Relaxed structures from a DFT study of interstitial Co in Ga2O3 (C2/m)

They can include metastable forms and reference structures, such as a clean host or a free molecule. Learned potentials proposed many of the starting structures, and made any amorphous part.

A periodic cell (CoGa64O96, charge +1, atomic moments summing to 2 μB), relaxed in r2SCAN:
161
Lattice="0 -12.1589 0 10.8679 0 5.6456 -2.7772 -6.0795 11.2817" pbc="T T T"
O -0.331 -7.565 1.361
O -0.303 -4.56 1.383
O -0.332 -1.554 1.361
Ga 0.6 -12.177 1.558
Ga 0.599 -9.102 1.559
Ga 0.7 -6.07 1.668
Ga 0.7 -3.049 1.667
O 3.884 -10.638 2.2
O 3.574 -7.624 2.199
O 3.547 -4.559 2.214
O 3.57 -1.494 2.197
Co 2.139 -10.643 2.784
O 1.061 -12.149 3.414
O 1.063 -9.129 3.414
O 1.178 -6.087 3.438
O 1.177 -3.033 3.438
Ga 4.03 -7.591 3.977
Ga 4.032 -4.559 3.984
Ga 4.029 -1.527 3.975
Ga 4.155 -10.638 4.146
O 5.062 -12.197 4.303
O 5.063 -9.08 4.305
O 5.026 -6.078 4.267
O 5.026 -3.039 4.265
Ga 0.799 -13.701 4.612
Ga 6.966 -12.176 4.594
Ga 6.968 -9.101 4.595
Ga 0.799 -7.577 4.612
Ga 6.937 -6.07 4.599
Ga 0.815 -4.56 4.594
Ga 6.938 -3.047 4.599
Ga 0.667 -10.637 4.807
O 2.682 -13.651 5.275
O 8.825 -12.166 5.289
O 8.826 -9.113 5.29
O 2.682 -7.625 5.275
O 8.821 -6.072 5.297
O 2.696 -4.558 5.289
O 8.821 -3.048 5.298
O 2.701 -10.638 5.368
O 0.617 -12.163 6.026
O 6.749 -10.639 5.996
O 0.616 -9.11 6.026
O 6.769 -7.589 5.997
O 0.642 -6.08 5.994
O 6.764 -4.559 5.996
O 0.642 -3.036 5.995
O 6.769 -1.529 5.997
Ga 2.536 -12.158 6.725
Ga 8.596 -10.639 6.689
Ga 2.537 -9.118 6.725
Ga 8.631 -7.582 6.692
Ga 2.528 -6.077 6.686
Ga 8.651 -4.559 6.696
Ga 2.529 -3.039 6.686
Ga 8.63 -1.537 6.692
O -1.69 -13.684 7.025
O 4.443 -12.153 7.036
O -1.687 -10.636 7.019
O 10.486 -10.639 6.972
O 4.443 -9.119 7.036
O -1.69 -7.588 7.025
O 4.433 -6.08 7.012
O -1.686 -4.556 7.022
O 4.433 -3.033 7.011
Ga -0.69 -15.199 7.308
Ga 5.441 -13.677 7.311
Ga -0.724 -12.163 7.348
Ga 5.443 -10.635 7.338
Ga -0.724 -9.108 7.348
Ga 5.442 -7.593 7.311
Ga -0.69 -6.071 7.308
Ga 5.432 -4.556 7.305
O 2.162 -13.681 7.845
O 8.28 -12.17 7.847
O 8.28 -9.108 7.847
O 2.162 -7.596 7.845
O 2.162 -4.558 7.837
O 2.147 -10.638 7.879
O 8.287 -6.073 7.858
O 8.287 -3.047 7.858
O -0.207 -15.196 9.08
O 5.921 -13.676 9.082
O -0.212 -12.158 9.098
O 5.936 -10.639 9.098
O -0.211 -9.12 9.099
O 5.921 -7.601 9.082
O -0.207 -6.082 9.08
O 5.914 -4.559 9.075
Ga 2.667 -13.676 9.61
Ga 8.744 -12.175 9.618
Ga 2.644 -10.641 9.645
Ga 8.743 -9.105 9.619
Ga 2.667 -7.606 9.61
Ga 8.774 -6.077 9.626
Ga 2.67 -4.561 9.596
Ga 8.774 -3.047 9.625
O 3.655 -15.198 9.89
O 9.771 -13.678 9.909
O 3.652 -12.156 9.911
O 9.723 -10.639 9.915
O 3.652 -9.125 9.912
O 9.771 -7.603 9.91
O 3.654 -6.083 9.893
O 9.781 -4.561 9.912
Ga -0.563 -16.719 10.226
Ga 5.564 -15.2 10.238
Ga -0.575 -13.677 10.237
Ga 5.559 -12.16 10.248
Ga 5.559 -9.118 10.248
Ga -0.574 -7.601 10.237
Ga 5.564 -6.078 10.239
Ga -0.576 -10.64 10.255
O 1.334 -16.719 10.915
O 7.448 -15.198 10.936
O 1.325 -13.671 10.916
O 7.442 -12.159 10.944
O 1.308 -10.64 10.949
O 7.441 -9.118 10.945
O 1.326 -7.609 10.916
O 7.448 -6.08 10.936
O -0.727 -15.2 11.644
O 5.398 -13.673 11.634
O -0.742 -12.168 11.647
O 5.382 -10.639 11.646
O -0.741 -9.111 11.646
O 5.398 -7.605 11.634
O -0.727 -6.076 11.641
O 5.397 -4.56 11.629
Ga 1.231 -15.153 12.256
Ga 7.271 -13.68 12.334
Ga 1.143 -12.155 12.34
Ga 7.264 -10.638 12.339
Ga 1.143 -9.124 12.34
Ga 7.272 -7.595 12.334
Ga 1.233 -6.124 12.254
Ga 7.272 -4.558 12.327
O 3.111 -15.178 12.624
O 3.111 -6.098 12.629
O 3.05 -12.159 12.664
O 3.049 -9.117 12.665
Ga 4.07 -16.717 12.944
Ga 4.083 -13.657 12.953
Ga 4.046 -10.638 12.95
Ga 4.085 -7.62 12.953
O 6.905 -15.201 13.489
O 6.92 -12.16 13.499
O 6.92 -9.115 13.499
O 6.905 -6.075 13.489
O 4.509 -16.717 14.726
O 4.542 -13.664 14.725
O 4.523 -10.638 14.721
O 4.544 -7.613 14.725
Ga 7.382 -15.204 15.257
Ga 7.382 -12.162 15.277
Ga 7.382 -9.121 15.277
Ga 7.382 -6.08 15.258
O 8.39 -16.721 15.557
O 8.384 -13.687 15.562
O 8.386 -10.641 15.562
O 8.385 -7.596 15.562

A periodic cell (CoGa64O96, atomic moments summing to 1 μB), relaxed in r2SCAN:
161
Lattice="0 -12.1589 0 10.8679 0 5.6456 -2.7772 -6.0795 11.2817" pbc="T T T"
O -0.318 -10.667 1.37
O -0.316 -7.555 1.37
O -0.287 -4.554 1.379
O -0.287 -1.511 1.377
Ga 0.611 -9.112 1.571
Ga 0.728 -12.156 1.674
Ga 0.73 -6.066 1.674
Ga 0.705 -3.032 1.664
O 3.561 -4.527 2.209
O 3.562 -1.544 2.211
O 3.371 -10.918 2.352
Co 2.917 -9.111 2.422
O 3.382 -7.314 2.352
O 1.071 -9.115 3.441
O 1.177 -3.034 3.436
O 1.111 -12.158 3.463
O 1.121 -6.069 3.462
Ga 4.049 -4.571 3.976
Ga 4.054 -1.501 3.978
Ga 4.058 -10.597 4.058
Ga 4.062 -7.633 4.062
O 5.053 -12.143 4.306
O 5.052 -6.085 4.303
O 5.034 -3.037 4.274
O 5.147 -9.116 4.352
Ga 0.81 -13.68 4.595
Ga 6.95 -12.165 4.625
Ga 0.788 -10.648 4.629
Ga 7.013 -9.115 4.628
Ga 0.792 -7.58 4.629
Ga 6.949 -6.065 4.623
Ga 0.808 -4.547 4.596
Ga 6.939 -3.035 4.605
O 2.707 -13.662 5.276
O 8.83 -12.174 5.309
O 2.682 -10.632 5.339
O 8.86 -9.114 5.319
O 2.683 -7.596 5.34
O 8.83 -6.057 5.308
O 2.706 -4.562 5.277
O 8.832 -3.036 5.297
O 0.635 -12.161 6.009
O 6.792 -10.646 6.029
O 0.626 -9.113 6.013
O 6.791 -7.583 6.028
O 0.636 -6.066 6.008
O 6.777 -4.546 6.006
O 0.654 -3.033 5.981
O 6.777 -1.524 6.008
Ga 2.546 -3.031 6.648
Ga 2.531 -12.144 6.683
Ga 8.652 -10.652 6.716
Ga 2.511 -9.115 6.719
Ga 8.652 -7.575 6.714
Ga 2.532 -6.082 6.684
Ga 8.671 -4.55 6.697
Ga 8.671 -1.521 6.697
O -1.688 -13.674 7.016
O 4.441 -12.148 7.038
O -1.699 -10.631 7.032
O 4.432 -9.112 7.044
O -1.699 -7.589 7.03
O 4.442 -6.075 7.035
O -1.688 -4.549 7.014
O 4.441 -3.031 7.03
Ga -0.681 -15.19 7.284
Ga 5.443 -13.669 7.306
Ga -0.699 -12.149 7.308
Ga 5.443 -10.627 7.317
Ga -0.706 -9.109 7.318
Ga 5.442 -7.595 7.317
Ga -0.699 -6.071 7.308
Ga 5.443 -4.552 7.303
O 2.181 -13.676 7.817
O 2.182 -4.549 7.816
O 8.292 -12.172 7.866
O 2.157 -10.639 7.871
O 8.319 -9.113 7.863
O 2.157 -7.588 7.871
O 8.291 -6.057 7.865
O 8.301 -3.036 7.852
O -0.176 -15.194 9.042
O 5.898 -13.679 9.084
O -0.215 -12.157 9.077
O 5.928 -10.627 9.088
O -0.214 -9.112 9.085
O 5.928 -7.6 9.087
O -0.213 -6.071 9.077
O 5.896 -4.55 9.082
Ga 2.692 -13.648 9.556
Ga 8.785 -12.164 9.631
Ga 2.651 -10.628 9.631
Ga 8.771 -9.115 9.64
Ga 2.65 -7.601 9.63
Ga 8.783 -6.07 9.63
Ga 2.691 -4.58 9.557
Ga 8.769 -3.037 9.623
O 3.621 -15.194 9.941
O 9.766 -13.687 9.927
O 3.661 -12.14 9.915
O 9.754 -10.636 9.94
O 3.649 -9.114 9.919
O 9.758 -7.594 9.936
O 3.66 -6.089 9.914
O 9.767 -4.547 9.925
Ga -0.618 -16.708 10.206
Ga 5.556 -15.194 10.245
Ga -0.618 -13.68 10.205
Ga 5.572 -12.148 10.237
Ga -0.585 -10.634 10.235
Ga 5.554 -9.114 10.246
Ga -0.588 -7.592 10.235
Ga 5.57 -6.081 10.236
O 1.352 -16.753 10.885
O 7.439 -15.194 10.931
O 1.352 -13.637 10.884
O 7.446 -12.151 10.934
O 1.315 -10.636 10.934
O 7.433 -9.113 10.945
O 1.316 -7.594 10.936
O 7.446 -6.078 10.933
O -0.883 -15.193 11.467
O 5.406 -13.662 11.626
O -0.746 -12.15 11.611
O 5.378 -10.636 11.64
O -0.745 -9.111 11.63
O 5.377 -7.593 11.64
O -0.749 -6.077 11.61
O 5.405 -4.568 11.626
Ga 1.473 -15.196 11.978
Ga 7.282 -13.671 12.326
Ga 1.139 -12.116 12.329
Ga 7.263 -10.631 12.336
Ga 1.141 -9.114 12.331
Ga 7.263 -7.596 12.336
Ga 1.137 -6.115 12.331
Ga 7.282 -4.558 12.325
O 3.212 -15.196 12.686
O 3.057 -12.174 12.685
O 3.053 -9.114 12.656
O 3.054 -6.055 12.686
Ga 4.144 -16.753 12.989
Ga 4.143 -13.639 12.987
Ga 4.047 -10.634 12.953
Ga 4.046 -7.594 12.952
O 6.891 -15.194 13.473
O 6.893 -12.151 13.48
O 6.897 -9.114 13.494
O 6.89 -6.077 13.48
O 4.526 -10.632 14.725
O 4.522 -7.596 14.725
O 4.596 -16.732 14.756
O 4.594 -13.657 14.755
Ga 7.373 -15.196 15.245
Ga 7.356 -12.142 15.257
Ga 7.377 -9.117 15.265
Ga 7.354 -6.09 15.256
O 8.351 -16.73 15.502
O 8.351 -13.661 15.502
O 8.376 -10.635 15.543
O 8.374 -7.596 15.541

A periodic cell (CoGa64O96, charge +2, atomic moments summing to 2.9 μB), relaxed in r2SCAN:
161
Lattice="0 -12.1589 0 10.8679 0 5.6456 -2.7772 -6.0795 11.2817" pbc="T T T"
O -0.277 -4.559 1.344
O -0.291 -10.638 1.396
O -0.298 -7.617 1.386
O -0.297 -1.502 1.387
Ga 0.707 -12.15 1.691
Ga 0.707 -9.125 1.692
Ga 0.657 -6.096 1.721
Ga 0.658 -3.023 1.722
O 3.54 -10.642 2.22
O 3.551 -7.598 2.197
O 3.563 -4.562 2.159
O 3.552 -1.527 2.196
O 1.188 -12.162 3.468
O 1.187 -9.122 3.468
O 1.196 -6.08 3.46
O 1.198 -3.046 3.46
Ga 4.048 -10.645 3.985
Ga 4.045 -7.603 3.969
Ga 4.012 -4.567 3.957
Ga 4.044 -1.53 3.969
O 5.024 -6.075 4.246
O 5.023 -3.057 4.246
O 5.032 -12.169 4.266
O 5.034 -9.121 4.263
Ga 0.823 -13.688 4.609
Ga 6.949 -12.163 4.59
Ga 0.822 -10.642 4.616
Ga 6.95 -9.122 4.59
Ga 0.822 -7.599 4.609
Ga 6.925 -6.084 4.616
Ga 0.817 -4.564 4.622
Ga 6.924 -3.043 4.615
O 2.71 -13.678 5.29
O 8.837 -12.165 5.294
O 2.722 -10.641 5.327
O 8.837 -9.12 5.293
O 2.709 -7.605 5.288
O 8.812 -6.09 5.31
O 2.702 -4.563 5.292
O 8.812 -3.034 5.309
O 6.788 -10.641 5.985
O 6.776 -7.599 5.991
O 0.654 -6.096 6.011
O 6.762 -4.561 6.008
O 0.654 -3.031 6.011
O 6.776 -1.524 5.99
O 0.662 -12.125 6.058
O 0.662 -9.158 6.058
Ga 2.62 -12.198 6.644
Ga 2.618 -9.078 6.645
Ga 8.669 -10.64 6.681
Ga 8.655 -7.604 6.694
Ga 2.538 -6.075 6.697
Ga 8.651 -4.56 6.7
Ga 2.536 -3.045 6.699
Ga 8.656 -1.517 6.694
O 4.491 -12.168 7.02
O 4.492 -9.107 7.015
O 4.437 -6.085 7.021
O -1.688 -4.564 7.029
O 4.435 -3.033 7.021
Ga -0.82 -12.206 7.191
Ga -0.819 -9.082 7.192
Ga -0.678 -15.223 7.315
Ga 5.47 -13.696 7.315
Ga 5.478 -10.637 7.307
Ga 5.47 -7.58 7.317
Ga -0.677 -6.064 7.315
Ga 5.424 -4.558 7.308
O 8.294 -12.154 7.848
O 8.294 -9.126 7.848
O 2.177 -13.651 7.851
O 2.457 -10.635 7.948
O 2.179 -7.624 7.85
O 8.33 -6.081 7.86
O 2.155 -4.561 7.854
O 8.33 -3.039 7.86
Co 0.789 -10.648 8.706
O -0.339 -12.133 9.03
O -0.336 -9.158 9.03
O -0.207 -15.193 9.088
O 5.966 -13.711 9.078
O 5.891 -10.638 9.095
O 5.967 -7.567 9.079
O -0.206 -6.093 9.088
O 5.919 -4.559 9.073
Ga 2.648 -13.702 9.622
Ga 8.791 -12.162 9.609
Ga 8.79 -9.124 9.609
Ga 2.646 -7.572 9.622
Ga 8.778 -6.083 9.64
Ga 2.64 -4.559 9.626
Ga 8.778 -3.043 9.64
O 3.645 -15.208 9.906
O 9.787 -13.678 9.932
Ga 2.982 -10.636 9.854
O 9.785 -10.642 9.928
O 3.735 -9.021 9.949
O 9.786 -7.607 9.931
O 3.645 -6.068 9.908
O 9.789 -4.563 9.915
O 3.734 -12.251 9.952
Ga -0.572 -16.723 10.245
Ga 5.559 -15.217 10.24
Ga 5.634 -12.201 10.231
Ga 5.634 -9.078 10.235
Ga 5.558 -6.062 10.239
Ga -0.602 -13.714 10.261
Ga -0.6 -7.571 10.261
Ga -0.887 -10.641 10.512
O 1.336 -10.642 10.83
O 1.304 -16.72 10.937
O 7.442 -15.216 10.941
O 1.287 -13.641 10.907
O 7.465 -12.168 10.933
O 7.466 -9.114 10.934
O 1.286 -7.642 10.906
O 7.442 -6.066 10.94
O -0.745 -15.193 11.647
O 5.39 -13.702 11.637
O 5.369 -10.641 11.628
O 5.391 -7.58 11.638
O -0.744 -6.088 11.647
O 5.376 -4.562 11.638
O -0.776 -12.163 11.658
O -0.777 -9.117 11.657
Ga 1.139 -15.209 12.342
Ga 7.237 -13.718 12.335
Ga 1.163 -12.177 12.328
Ga 7.221 -10.642 12.322
Ga 1.163 -9.106 12.327
Ga 7.239 -7.564 12.334
Ga 1.139 -6.073 12.342
Ga 7.263 -4.562 12.341
O 3.063 -12.147 12.64
O 9.12 -10.644 12.634
O 3.064 -9.137 12.636
O 3.042 -15.194 12.65
O 9.138 -13.744 12.652
O 9.14 -7.543 12.653
O 3.041 -6.089 12.651
Ga 4.04 -16.721 12.941
Ga 4.053 -13.68 12.944
Ga 4.052 -7.603 12.942
Ga 4.078 -10.642 12.986
O 6.894 -15.217 13.508
O 6.884 -12.177 13.466
O 6.884 -9.106 13.465
O 6.894 -6.068 13.508
O 4.514 -16.722 14.714
O 4.523 -13.67 14.719
O 4.552 -10.642 14.746
O 4.521 -7.615 14.718
Ga 7.3 -12.199 15.243
Ga 7.299 -9.089 15.24
Ga 7.393 -15.212 15.271
Ga 7.392 -6.079 15.271
O 8.378 -13.67 15.54
O 8.258 -10.643 15.514
O 8.38 -7.619 15.54
O 8.399 -16.725 15.565

A periodic cell (CoGa64O96, charge +4, atomic moments summing to 1 μB), relaxed in r2SCAN:
161
Lattice="0 -12.1589 0 10.8679 0 5.6456 -2.7772 -6.0795 11.2817" pbc="T T T"
O -0.279 -10.634 1.296
O -0.29 -7.584 1.344
O -0.288 -1.526 1.341
O -0.295 -4.555 1.369
Ga 0.648 -12.164 1.725
Ga 0.649 -9.104 1.725
Ga 0.706 -6.068 1.664
Ga 0.708 -3.041 1.664
O 3.496 -10.631 2.223
O 3.576 -7.583 2.221
O 3.575 -4.554 2.192
O 3.574 -1.525 2.22
O 1.162 -6.087 3.438
O 1.158 -3.029 3.44
O 1.177 -12.15 3.464
O 1.178 -9.125 3.464
Ga 3.999 -10.634 4.004
Ga 4.039 -7.581 4.003
Ga 4.073 -4.554 3.955
Ga 4.039 -1.526 4.001
O 5.004 -12.151 4.252
O 5.005 -9.116 4.252
O 5.055 -6.077 4.261
O 5.054 -3.03 4.261
Ga 0.818 -13.671 4.606
Ga 0.811 -10.638 4.642
Ga 0.82 -7.605 4.604
Ga 6.965 -6.074 4.55
Ga 0.841 -4.559 4.582
Ga 6.964 -3.032 4.55
Ga 6.873 -12.18 4.675
Ga 6.873 -9.087 4.674
O 2.729 -4.559 5.246
O 2.704 -13.669 5.302
O 8.8 -12.165 5.297
O 2.677 -10.64 5.325
O 8.799 -9.104 5.3
O 2.705 -7.608 5.302
O 8.849 -6.095 5.255
O 8.849 -3.011 5.254
O 0.63 -12.184 6.032
O 6.75 -10.636 6.045
O 0.631 -9.098 6.031
O 6.775 -7.584 5.984
O 0.68 -6.086 5.99
O 6.803 -4.555 5.96
O 0.679 -3.032 5.993
O 6.775 -1.527 5.984
Ga 2.605 -6.106 6.617
Ga 8.671 -4.556 6.643
Ga 2.605 -3.016 6.615
Ga 2.514 -12.163 6.735
Ga 8.64 -10.636 6.705
Ga 2.514 -9.12 6.735
Ga 8.662 -7.589 6.681
Ga 8.664 -1.523 6.68
O 4.423 -12.164 7.024
O -1.711 -10.641 7.03
O 4.423 -9.117 7.024
O 4.474 -6.079 7.034
O 4.475 -3.044 7.033
O -1.725 -13.733 7.092
O -1.722 -7.549 7.087
O -1.545 -4.562 7.131
Ga -0.599 -15.154 7.308
Ga 5.439 -13.668 7.282
Ga -0.723 -12.168 7.313
Ga 5.405 -10.641 7.331
Ga -0.722 -9.115 7.312
Ga 5.44 -7.614 7.281
Ga -0.596 -6.13 7.307
Ga 5.481 -4.561 7.279
O 2.258 -4.561 7.715
O 8.327 -12.165 7.848
O 8.324 -9.108 7.849
O 8.306 -6.07 7.821
O 8.306 -3.044 7.821
O 2.194 -13.741 7.883
O 2.158 -10.641 7.879
O 2.19 -7.54 7.884
O -0.071 -15.367 9.127
O 5.913 -13.663 9.061
O -0.214 -12.193 9.079
O 5.904 -10.64 9.093
O -0.215 -9.083 9.079
O 5.912 -7.617 9.06
O -0.071 -5.914 9.125
O 5.993 -4.562 9.055
Ga 1.354 -4.564 9.2
Ga 8.775 -12.154 9.624
Ga 2.671 -10.643 9.634
Ga 8.777 -9.127 9.623
Ga 8.835 -6.09 9.56
Ga 8.836 -3.032 9.561
Ga 2.677 -13.759 9.654
Ga 2.676 -7.524 9.655
O 9.771 -13.669 9.946
O 3.637 -12.2 9.92
O 9.778 -10.64 9.917
O 3.636 -9.083 9.917
O 9.774 -7.61 9.943
O 3.628 -15.362 10.012
O 3.624 -5.917 10.01
O 9.766 -4.561 9.983
Ga 5.599 -15.18 10.134
Ga 5.592 -6.101 10.133
Ga 5.54 -12.148 10.239
Ga -0.547 -10.637 10.226
Ga 5.538 -9.129 10.239
Ga -0.554 -13.649 10.292
Ga -0.553 -7.622 10.286
Ga -0.961 -16.712 10.464
O 7.48 -15.225 10.919
O 1.316 -13.736 10.949
O 7.436 -12.171 10.932
O 1.321 -10.637 10.926
O 7.436 -9.109 10.931
O 1.313 -7.538 10.947
O 7.48 -6.064 10.918
O 1.502 -16.715 11.029
Co 3.36 -4.558 11.27
O 5.22 -4.558 11.523
O -0.775 -15.213 11.646
O 5.392 -13.727 11.615
O -0.731 -12.168 11.636
O 5.381 -10.636 11.641
O -0.731 -9.099 11.635
O 5.39 -7.547 11.615
O -0.775 -6.048 11.646
Ga 7.637 -4.566 12.11
Ga 7.251 -13.649 12.281
Ga 1.165 -12.144 12.328
Ga 7.25 -10.637 12.34
Ga 1.164 -9.123 12.328
Ga 7.254 -7.628 12.275
Ga 1.128 -15.176 12.426
Ga 1.121 -6.089 12.425
O 3.103 -15.367 12.559
O 3.066 -12.19 12.647
O 3.065 -9.072 12.645
O 3.096 -5.902 12.556
Ga 4.03 -13.747 12.909
Ga 4.032 -10.63 12.931
Ga 4.031 -7.516 12.911
Ga 5.305 -16.702 13.354
O 6.754 -15.358 13.437
O 6.753 -5.905 13.433
O 6.915 -12.188 13.489
O 6.915 -9.083 13.489
O 4.511 -13.732 14.683
O 4.542 -10.632 14.687
O 4.508 -7.533 14.685
O 4.456 -16.713 14.87
Ga 7.285 -6.12 15.248
Ga 7.286 -15.141 15.253
Ga 7.425 -12.157 15.256
Ga 7.426 -9.105 15.255
O 8.233 -16.711 15.425
O 8.42 -13.727 15.479
O 8.415 -10.632 15.538
O 8.421 -7.535 15.473

A periodic cell (CoGa64O96, charge +3, atomic moments summing to 3.8 μB), relaxed in r2SCAN:
161
Lattice="0 -12.1589 0 10.8679 0 5.6456 -2.7772 -6.0795 11.2817" pbc="T T T"
O -0.287 -4.553 1.32
O -0.287 -10.63 1.38
O -0.292 -7.616 1.373
O -0.293 -1.49 1.372
Ga 0.713 -12.142 1.675
Ga 0.717 -9.121 1.678
Ga 0.638 -6.087 1.718
Ga 0.638 -3.019 1.719
O 3.566 -10.628 2.198
O 3.579 -7.587 2.212
O 3.542 -4.549 2.216
O 3.577 -1.512 2.214
O 1.187 -12.162 3.447
O 1.187 -9.104 3.451
O 1.181 -6.066 3.456
O 1.18 -3.042 3.456
Ga 4.061 -10.629 3.964
Ga 4.052 -7.588 3.991
Ga 3.999 -4.55 4.012
Ga 4.053 -1.512 3.991
O 5.037 -6.052 4.234
O 5.037 -3.048 4.237
O 5.041 -12.154 4.269
O 5.043 -9.105 4.262
Ga 0.805 -13.68 4.596
Ga 6.956 -12.146 4.585
Ga 0.829 -10.636 4.591
Ga 6.956 -9.116 4.584
Ga 0.803 -7.586 4.6
Ga 0.797 -4.555 4.627
Ga 6.904 -6.104 4.717
Ga 6.905 -3.002 4.716
O 2.703 -13.689 5.281
O 8.838 -12.161 5.286
O 2.721 -10.637 5.27
O 8.839 -9.104 5.286
O 2.704 -7.575 5.282
O 8.804 -6.11 5.348
O 2.675 -4.554 5.311
O 8.804 -2.998 5.348
O 0.655 -12.142 6.003
O 6.781 -10.633 5.989
O 0.657 -9.121 6.007
O 6.76 -7.614 6.009
O 0.631 -6.09 6.015
O 0.632 -3.021 6.012
O 6.76 -1.496 6.01
O 6.749 -4.555 6.071
Ga 2.588 -12.208 6.595
Ga 2.586 -9.059 6.598
Ga 8.666 -10.631 6.68
Ga 8.66 -7.607 6.717
Ga 2.505 -6.072 6.717
Ga 8.644 -4.555 6.731
Ga 2.505 -3.042 6.718
Ga 8.659 -1.5 6.718
O 4.449 -12.155 7.026
O -1.709 -10.636 7.04
O 4.45 -9.119 7.017
O 4.414 -6.076 7.01
O -1.696 -4.558 7.045
O 4.414 -3.039 7.012
O -1.713 -13.664 7.062
O -1.714 -7.612 7.065
Ga -0.704 -15.193 7.315
Ga 5.421 -13.69 7.3
Ga -0.713 -12.16 7.257
Ga 5.451 -10.636 7.308
Ga -0.712 -9.114 7.261
Ga 5.421 -7.584 7.3
Ga -0.705 -6.082 7.317
Ga 5.398 -4.558 7.35
O 2.199 -10.633 7.725
O 2.16 -13.637 7.851
O 8.301 -12.141 7.853
O 8.299 -9.124 7.853
O 2.167 -7.634 7.854
O 8.325 -6.082 7.874
O 2.141 -4.558 7.867
O 8.325 -3.028 7.873
O -0.207 -15.167 9.087
O 5.956 -13.732 9.051
O -0.187 -12.004 9.089
Co 1.257 -10.646 9.137
O 5.971 -10.637 9.076
O -0.184 -9.275 9.091
O 5.947 -7.548 9.053
O -0.207 -6.111 9.089
O 5.9 -4.559 9.105
Ga 2.669 -13.64 9.616
Ga 8.8 -12.146 9.613
Ga 8.795 -9.119 9.614
Ga 2.67 -7.644 9.621
Ga 2.654 -4.561 9.626
Ga 8.764 -6.073 9.651
Ga 8.763 -3.033 9.651
O 3.632 -15.183 9.902
O 9.769 -13.672 9.939
O 3.704 -12.133 9.875
O 9.786 -10.631 9.94
O 3.696 -9.156 9.883
O 9.768 -7.595 9.94
O 3.631 -6.098 9.907
O 9.771 -4.553 9.921
Ga 5.639 -12.221 10.142
Ga -0.556 -16.717 10.233
Ga 5.63 -9.057 10.15
Ga 5.542 -15.213 10.259
Ga -0.577 -13.688 10.263
Ga -0.578 -7.588 10.27
Ga 5.541 -6.063 10.258
Ga -0.999 -10.634 10.435
O 1.315 -16.714 10.93
O 1.313 -13.587 10.932
O 7.446 -12.139 10.93
Ga 3.333 -10.65 10.912
O 7.444 -9.132 10.933
O 1.314 -7.68 10.936
O 7.436 -15.196 10.96
O 1.418 -10.636 10.989
O 7.435 -6.077 10.958
O -0.728 -15.168 11.64
O 5.38 -13.677 11.613
O -0.789 -12.123 11.645
O 5.26 -10.631 11.607
O -0.79 -9.141 11.645
O 5.378 -7.593 11.615
O -0.728 -6.097 11.639
O 5.37 -4.555 11.653
Ga 1.155 -15.195 12.324
Ga 7.245 -13.692 12.333
Ga 7.29 -10.636 12.286
Ga 7.245 -7.582 12.332
Ga 1.153 -6.064 12.328
Ga 1.104 -12.163 12.397
Ga 1.111 -9.094 12.399
Ga 7.256 -4.558 12.359
O 3.052 -15.156 12.65
O 3.138 -12.003 12.59
O 3.134 -9.241 12.603
O 3.051 -6.094 12.655
Ga 4.028 -16.704 12.945
Ga 4.063 -13.636 12.935
Ga 4.061 -7.612 12.937
Ga 4.304 -10.616 13.236
O 6.786 -12.135 13.441
O 6.777 -9.139 13.441
O 6.903 -15.188 13.514
O 6.902 -6.085 13.514
O 4.517 -16.71 14.709
O 4.502 -13.628 14.719
O 4.503 -7.632 14.721
O 4.654 -10.633 14.944
Ga 7.228 -12.206 15.224
Ga 7.227 -9.066 15.223
Ga 7.415 -15.191 15.279
Ga 7.414 -6.083 15.279
O 8.394 -13.622 15.511
O 8.171 -10.635 15.454
O 8.393 -7.651 15.509
O 8.411 -16.717 15.562

A periodic cell (CoGa32O48, charge +3, atomic moments summing to 3.9 μB), relaxed in r2SCAN:
81
Lattice="7.5168 1.5199 -5.6385 -6.1282 7.5993 -0.0024 4.7396 7.5993 5.6432" pbc="T T T"
Ga 5.387 3.038 -4.603
Ga 5.29 6.048 -4.509
O 1.124 7.484 -4.291
O 7.279 2.976 -4.198
Ga 2.161 9.039 -3.955
Ga 8.258 4.52 -3.944
O 4.969 1.523 -3.419
O 4.959 4.516 -3.438
O 4.941 7.577 -3.392
Co 1.125 6.066 -2.919
O 2.564 3.043 -2.171
O 8.813 7.543 -2.163
O 2.578 9.069 -2.171
O 2.697 12.199 -2.175
O 2.663 6.078 -2.117
Ga 5.467 4.527 -1.684
Ga -0.634 9.106 -1.665
Ga 5.456 7.609 -1.643
Ga 5.489 10.652 -1.622
O 0.37 4.628 -1.461
Ga -0.86 6.054 -1.488
O 0.349 7.504 -1.476
O 6.428 6.067 -1.379
O 6.484 9.119 -1.381
O 6.348 12.309 -1.351
O 0.359 10.624 -1.35
Ga 2.267 10.63 -1.059
Ga 2.244 1.469 -1.048
Ga 8.271 6.069 -0.994
Ga 8.377 9.122 -1.043
Ga 2.286 4.483 -0.906
Ga 2.274 7.652 -0.897
O 4.157 4.529 -0.372
O -1.982 9.057 -0.363
O 4.156 7.617 -0.309
O 10.254 9.1 -0.329
O 4.132 10.627 -0.326
O 4.215 13.659 -0.265
O -2.085 6.05 -0.227
Ga 6.37 13.63 0.18
O 8.205 13.626 0.205
O 2.055 2.966 0.346
O -4.082 7.542 0.338
O 8.22 10.669 0.318
O 2.059 6.088 0.355
O 8.187 7.555 0.377
O 2.084 9.128 0.39
O 2.066 12.177 0.364
Ga 3.987 6.097 0.99
Ga -2.144 10.555 0.976
Ga -2.198 7.575 1.121
Ga 4 9.112 1.108
Ga 3.877 12.069 1.071
Ga 3.878 15.253 1.06
O -0.256 7.552 1.346
O -0.258 4.523 1.371
O 5.851 6.077 1.402
O 5.911 9.182 1.39
O -0.282 10.618 1.413
O 5.868 12.225 1.373
Ga 0.697 12.146 1.646
Ga 0.741 6.036 1.704
Ga 6.821 7.619 1.669
Ga 0.712 9.089 1.656
Ga 6.958 10.695 1.682
O 3.457 4.531 1.983
O 3.635 7.563 2.227
O -2.519 9.114 2.237
O 3.616 10.617 2.254
O 3.789 13.663 2.279
O 1.205 9.103 3.42
O 1.322 12.173 3.369
O 1.228 15.149 3.426
Ga -2.488 12.108 3.704
Ga 4.071 7.535 4.002
Ga 4.161 10.604 4.005
O 5.085 9.045 4.28
O -1.177 13.479 4.295
Ga 1.007 10.635 4.512
Ga 0.863 13.653 4.543
O 2.818 10.636 5.297
